Trigonal Ta2Nb3Ge from first principles

Ta2Nb3Ge was derived from Ta2V3Ge (R-3m) by replacing V by Nb.

Structure relaxed by r2SCAN in a DFT program. Relaxed separately: the hybrid HSE06.

Computing times, on virtual CPUs of a shared AMD EPYC server
Method | k-points | One run
r2SCAN | 10×10×10 | 65 s on 1 CPU
r2SCAN+SOC | 10×10×10 | 78 s on 2 CPUs
HSE06 | 8×8×8 | 43 s on 8 CPUs
One run is the wall time to compute the 6-atom cell from scratch, at fixed geometry with those k-points, plus any analysis of its bands, orbitals and charges, which differs between methods.

The plasma energy is the unscreened one, from the bands' slopes on the Fermi surface, which was sampled on a fine grid of its own, and not on the k-mesh. It is not the plasmon's energy, which is shifted by transitions between bands. Among metals that have been measured, Drude fits to optical data mostly come within 10% of such values for simple and noble metals. They are up to about 40% lower for transition metals and their compounds, and lower still for strongly correlated ones. The mean over directions is a root mean square. Spin-orbit coupling can matter with Ta: in tests on metals with 5d elements, it lowered the plasma energy by 5% typically and 17% at most. The resistivity is only the part that phonons cause in a perfect, ordered crystal, by the Boltzmann equation with harmonic phonons and no thermal expansion. In tests, half of 74 compounds measured 1.1 to 2 times r2SCAN's value, or 1.2 to 2.1 times PBEsol's, in part from their defects. A quarter measured more, carbides often several times as much, and a few about a third less than was computed. Spin-orbit coupling is left out, and can matter with Ta: in tests with Ta, W, Re, Ir and Pt, leaving it out put the resistivity 4 to 36% low. With a mean free path under about 3 nm a real metal's resistivity begins to saturate. That is left out, and may be why PBEsol puts titanium's and vanadium's about 25% high. Vanadium's is 60% high in r2SCAN, which makes its coupling too strong. The mean over directions is the inverse of the mean conductivity, and is near a polycrystal's value. HSE06 tends to make a metal's bands too wide and its moments too large, so a GGA is often nearer to measurement.

data_Ta2Nb3Ge
_symmetry_space_group_name_H-M 'R-3m'
_symmetry_Int_Tables_number 166
_cell_length_a 5.28
_cell_length_b 5.28
_cell_length_c 13.261
_cell_angle_alpha 90
_cell_angle_beta 90
_cell_angle_gamma 120
loop_
_atom_site_label
_atom_site_fract_x
_atom_site_fract_y
_atom_site_fract_z
Nb1 0 0.5 0.5
Ge1 0 0 0
Ta1 0 0 0.3739

Method | Formation energy (eV/atom) | Volume per atom (Å³) | Resistivity from phonons at 300 K (mean over directions), in μΩ cm | Drude plasma energy (mean over directions), in eV
r2SCAN | −0.033 | 17.79 | 64.1 | 3.98
HSE06 | −0.084 | 17.71 | n/a | n/a

It has no band gap in r2SCAN, and the states at the Fermi level are mainly Nb d and Ta d. It has none in HSE06 either.

At 0 K, r2SCAN finds no imaginary vibration in a supercell of 48 atoms.